La3Ag2NiGa2Sn (Ima2)

This crystal was built from La3Rh2NiSn3 (P-62m) by replacing Rh by Ag, then replacing 66.7% of the Sn by Ga in an ordered pattern, then rearranging the Sn and Ga atoms into a pattern of space group Ima2.

r2SCAN: meta-GGA DFT, gave the structure
HSE06: hybrid DFT, at the r2SCAN geometry
PBEsol: plane-wave DFT, relaxed for itself

Computing times, on virtual CPUs of a shared Intel Xeon server
Method | k-points | One run
r2SCAN | 5×5×5 | 3.6 min on 8 CPUs
PBEsol | 5×5×5 | 2.5 min on 6 CPUs
r2SCAN+rVV10 | 5×5×5 | 96 s on 6 CPUs
HSE06 | 5×5×5 | 5.4 min on 16 CPUs
One run is the wall time to compute the 18-atom cell from scratch, at fixed geometry with those k-points, plus any analysis of its bands, orbitals and charges, which differs between methods.

The properties listed below are for a state with no moment on Ni. HSE06 tends to make a metal's bands too wide and its moments too large, so a GGA is often nearer to measurement. The density of states is a broadened average over interpolated bands, and can be 20% or more from the value at the Fermi level itself. The k-mesh alone can make changes of about 3% in the density of states, so its trend here is hardly resolved.

The crystal is orthorhombic, Ima2 (No. 46), with a = 8.421 Å, b = 13.194 Å, c = 7.533 Å. Its sites are Ni 4a (0, 0, 0.005); Ag 4b (1/4, 0.6662, 0.018), 4b (1/4, 0.3358, 0.008); Ga 4b (1/4, 0.4987, 0.291), 4b (1/4, 0.1095, 0.119); Sn 4b (3/4, 0.1133, 0.126); La 4a (0, 0, 0.415), 8c (0.007, 0.3040, 0.314).

Property | Method and value
Formation energy (eV/atom) | r2SCAN gives −0.522, PBEsol gives −0.514
Volume per atom (Å³) | r2SCAN gives 23.25, PBEsol gives 22.30
Density of states within 0.4 eV of E_F (states/eV per atom) | r2SCAN gives 0.62, HSE06 gives 0.52, PBEsol gives 0.68

It has no band gap in r2SCAN. It has none in HSE06 either.

At 0 K, the machine-learned potential MACE-MPA-0 finds no imaginary vibration at the zone centre. In r2SCAN another ordering, of space group Amm2, lies 3 meV/atom lower.